Monoclinic Al10As2Sb3P5 from first principles

This crystal was derived from Al5AsSb4 (R3m; itself made from AlSb by substitution) by replacing 62.5% of the Sb by P in an ordered pattern.

GPAW relaxed the cell in PBEsol, with GPAW's PBE PAW data sets, plane waves to 550 eV, Gaussian smearing of 0.02 eV. That geometry also served for the hybrid PBE0 (VASP). A copy was also relaxed with the machine-learned potential PET-OMAD-S.

Computing times, on virtual CPUs of a shared server
Method | k-points | One run
PBEsol (GPAW) | 5×3×1 | 4.2 min on 2 CPUs
mBJ (VASP) | 5×3×1 | not given
PBE0 (VASP) | 3×2×1 | not given
PET-OMAD-S | n/a | under 1 s on 1 CPU
One run is the wall time to compute the 20-atom cell from scratch, at fixed geometry with those k-points, plus any analysis of its bands, orbitals and charges, which differs between methods.

The PBE0 k-mesh misses a band edge, which was reached by a step of 0.69 eV along the PBEsol bands. The formation energy's elemental references include orthorhombic P.

Method | Band gap (eV) | Formation energy (eV/atom) | Volume per atom (Å³) | Bulk modulus (GPa)
PBEsol | 0.60 | −0.361 | 23.35 | n/a
PBE0 | 2.09 | n/a | n/a | n/a
PET-OMAD-S | n/a | −0.362 | 23.27 | 68

In PBEsol the gap is indirect; the valence edge is mainly Sb p.

At 0 K, PET-OMAD-S finds no imaginary vibration at the zone centre. Its PBEsol energy of mixing from Al5AsSb4 and Al5AsP4 in the R3m structure is +37 meV/atom.

The crystal is monoclinic (Pm). Its primitive cell in extended XYZ format, in Å:
20
Lattice="4.0496 0 0 0 6.9974 0.0008 0 -2.3307 16.4772" pbc="T T T"
Al 0 6.972 0.04
Al 2.025 3.506 0.246
Al 2.025 5.848 3.175
Al 0 2.315 3.269
Al 2.025 1.033 6.502
Al 0 4.845 6.478
Al 0 0.14 9.771
Al 2.025 3.364 9.953
Al 0 2.444 13.115
Al 2.025 -1.309 13.366
As 2.025 1.138 4.057
As 0 4.695 4.005
P 2.025 5.858 0.812
P 0 2.296 0.884
P 0 0.054 7.356
P 0 2.334 10.718
P 0 4.623 14.105
Sb 2.025 3.49 7.35
Sb 2.025 -1.162 10.746
Sb 2.025 1.177 14.115